Monoclinic Al4GaP4Sb from first principles

This crystal was modelled from Ga5P4Sb (Imm2; itself made from GaP by substitution) by replacing 80% of the Ga by Al in an ordered pattern.

The geometry is from PBE (VASP, 450 eV cutoff) under symmetry constraints. Single-point runs followed with the hybrid PBE0@PBE (GPAW). Values from the machine-learned potential PET-MAD-S 1.6 follow a separate relaxation.

Computing times, on virtual CPUs of a shared server
Method | k-points | One run
PBE (VASP) | 6×6×6 | not given
PBE0@PBE (GPAW) | 3×3×3 | 3.3 min on 2 CPUs
PET-MAD-S 1.6 | n/a | under 1 s on 1 CPU
One run is the wall time to compute the 10-atom cell from scratch, at fixed geometry with those k-points, plus any analysis of its bands, orbitals and charges, which differs between methods.

The PBE0@PBE k-mesh misses a band edge, which was reached by a step of 0.12 eV along the PBE bands. The formation energy's elemental references include orthorhombic P.

{"space_group": "Cm (No. 8)", "abc_angstrom": [20.773, 3.992, 5.63], "angles": [90, 105.71, 90], "sites": [["P", "2a", 0.2041, 0, 0.9549], ["P", "2a", 0.6052, 0, 0.3544], ["P", "2a", 0.395, 0, 0.1431], ["P", "2a", 0.7956, 0, 0.5485], ["Al", "2a", 0.7, 0, 0.7098], ["Al", "2a", 0.1105, 0, 0.1224], ["Al", "2a", 0.5, 0, 0.4542], ["Al", "2a", 0.8895, 0, 0.9011], ["Ga", "2a", 0.3001, 0, 0.3099], ["Sb", "2a", 0, 0, 0.7518]]}

Method | Band gap (eV) | Formation energy (eV/atom) | Volume per atom (Å³) | Bulk modulus (GPa)
PBE | 0.69 | −0.457 | 22.47 | n/a
PBE0@PBE | 2.03 | n/a | n/a | n/a
PET-MAD-S 1.6 | n/a | −0.554 | 22.02 | 71

In PBE the gap is direct; the valence edge is mainly Sb p; the conduction edge is mainly Al p and P s.

At 0 K, PET-MAD-S 1.6 finds no imaginary vibration in a supercell of 80 atoms. Its PBE energy of mixing from Ga5P4Sb and Al5P4Sb in the Imm2 structure is +10 meV/atom.